Crystal record: WZr3Si3Ge (Pm)

WZr3Si3Ge was built from WTi3Si3Ge (Pm; itself made from TiSi by substitution) by replacing Ti by Zr.

Method
PBEsol: plane-wave DFT, gave the structure
HSE06: hybrid DFT, at the PBEsol geometry
PET-OMat-S: machine-learned potential, relaxed for itself
r2SCAN: meta-GGA DFT, relaxed for itself

Computing times, on virtual CPUs of a shared Intel Xeon server
Method | k-points | One run
PBEsol | 8×13×5 | 3.5 min on 1 CPU
r2SCAN | 8×13×5 | 3.5 min on 1 CPU
HSE06 | 7×11×4 | 2.3 min on 6 CPUs
HISS | 7×11×4 | 2.5 min on 6 CPUs
PET-OMat-S | n/a | under 1 s on 1 CPU
One run is the wall time to compute the 8-atom cell from scratch, at fixed geometry with those k-points, plus any analysis of its bands, orbitals and charges, which differs between methods.

An atom moved by 1.1 Å as the cell relaxed, so its bonds may not be those that it was built with. The cell's proportions changed by 65% as it relaxed. HSE06 tends to make a metal's bands too wide and its moments too large, so a GGA is often nearer to measurement. The density of states is a broadened average over interpolated bands, and can be 20% or more from the value at the Fermi level itself.

Properties
Property | PBEsol | HSE06 | PET-OMat-S | r2SCAN
Formation energy (eV/atom) | −0.670 | n/a | −0.599 | −0.609
Volume per atom (Å³) | 16.58 | n/a | 17.11 | 16.89
Bulk modulus (GPa) | 163 | n/a | 142 | n/a
Density of states at E_F (states/eV per atom) | 0.54 | 0.39 | n/a | 0.50
Shear modulus (GPa) | 81 | n/a | 79 | n/a
Debye temperature from elasticity (K) | 422 | n/a | 419 | n/a

It has no band gap in PBEsol, and the states at the Fermi level are mainly Zr d and W d. It has none in HSE06 or HISS either.

Stability
At 0 K, PBEsol finds an imaginary vibration in a supercell of 128 atoms, which may only come from too few k-points.

Structure
The crystal is monoclinic (Pm). Its primitive cell in extended XYZ format, in Å:
8
Lattice="5.108 0 -0.8468 0 3.7489 0 -1.4149 0 7.1596" pbc="T T T"
Si 1.762 0 4.559
Si 3.228 1.874 4.889
Si 4.077 1.874 1.372
Zr 4.261 0 3.257
Zr 0.775 1.874 6.252
Zr 4.904 0 -0.343
Ge 2.406 0 1.116
W 1.502 1.874 2.8